Relaxed structures: MgH2

In MgH2, every Mg atom was replaced by Ca, Cu, Sr or Hg. Each began in the structure of MgH2, and the atoms and the lattice relaxed within its symmetry.

MgH2 (P42/mnm), relaxed in LDA (VASP):
{"group": "P4_2/mnm", "cell": {"a": 4.427, "c": 2.976}, "sites": [["H", "4f", 0.1956, 0.8044, 0.5], ["Mg", "2a", 0, 0, 0]]}

CaH2 (P42/mnm), unstable to distortion according to a learned potential, relaxed in LDA (VASP):
{"group": "P4_2/mnm", "cell": {"a": 4.926, "c": 3.622}, "sites": [["Ca", "2a", 0, 0, 0], ["H", "4f", 0.1857, 0.8143, 0.5]]}

CuH2 (P42/mnm), relaxed in LDA (VASP):
{"group": "P4_2/mnm", "cell": {"a": 4.167, "c": 2.392}, "sites": [["Cu", "2a", 0, 0, 0], ["H", "4f", 0.1994, 0.8006, 0.5]]}

SrH2 (P42/mnm), unstable to distortion according to a learned potential, relaxed in LDA (VASP):
{"group": "P4_2/mnm", "cell": {"a": 5.315, "c": 3.954}, "sites": [["H", "4f", 0.184, 0.816, 0.5], ["Sr", "2a", 0, 0, 0]]}

HgH2 (P42/mnm), relaxed in LDA (VASP):
{"group": "P4_2/mnm", "cell": {"a": 4.997, "c": 3.223}, "sites": [["H", "4f", 0.2383, 0.2383, 0], ["Hg", "2a", 0, 0, 0]]}
